Crystal record: Na2Zn2AsP (P-4m2)

Na2Zn2AsP was derived from NaCdAs (F-43m) by replacing 50% of the As by P in an ordered pattern, then replacing Cd by Zn.

How was it computed?
r2SCAN: meta-GGA DFT (VASP), gave the structure
HSE06: hybrid DFT (VASP), at the r2SCAN geometry
PBEsol: plane-wave DFT (Quantum ESPRESSO), relaxed for itself
PET-OMAD-S: machine-learned potential, relaxed for itself

Computing times, on virtual CPUs of a shared Intel Xeon server
Method | k-points | One run
r2SCAN (VASP) | 6×6×4 | not given
r2SCAN (GPAW) | 6×6×4 | 2.3 min on 2 CPUs
PBEsol (Quantum ESPRESSO) | 6×6×4 | not given
rMGGAC (VASP) | 6×6×4 | not given
TPSS (VASP) | 6×6×4 | not given
HSEsol (VASP) | 3×3×2 | not given
HSE06 (VASP) | 4×4×3 | not given
PET-OMAD-S | n/a | under 1 s on 1 CPU
One run is the wall time to compute the 6-atom cell from scratch, at fixed geometry with those k-points, plus any analysis of its bands, orbitals and charges, which differs between methods. Semilocal runs correct the energies, forces and stresses of HSE06 (VASP) for a coarse k-mesh, and a single run's time leaves them out.

The formation energy's elemental references include orthorhombic P. The HSE06 k-mesh is coarse, which can put its gap about 0.1 eV off.

Where are the atoms?
The crystal is tetragonal (P-4m2). Its primitive cell in POSCAR format:
Na2Zn2AsP
1.0
0 -3.0788 3.0788
0 -3.0788 -3.0788
6.1564 0 0
Na As P Zn
2 1 1 2
Direct
0 0 0.005
0.5 0.5 0.495
0 0.5 0.75
0.5 0 0.25
0 0 0.4955
0.5 0.5 0.0045

What is known of its stability?
At 0 K, PET-OMAD-S finds no imaginary vibration in a supercell of 48 atoms.

What does the calculation predict?
Property | r2SCAN | HSE06 | PBEsol | PET-OMAD-S
Band gap (eV) | 0.72 | 1.10 | 0.23 | n/a
Formation energy (eV/atom) | −0.382 | n/a | −0.225 | −0.230
Volume per atom (Å³) | 19.45 | n/a | 19.28 | 19.34
Bulk modulus (GPa) | n/a | n/a | n/a | 54
Harmonic-mean electron mass (m_e) | 0.060 | 0.074 | n/a | n/a
Harmonic-mean hole mass (m_e) | 0.15 | 0.18 | n/a | n/a

In r2SCAN the gap is direct; the valence edge is mainly As p and P p; the conduction edge is mainly Zn s, P s and As s. rMGGAC in the program VASP disagrees on the band gap, giving 1.51 eV.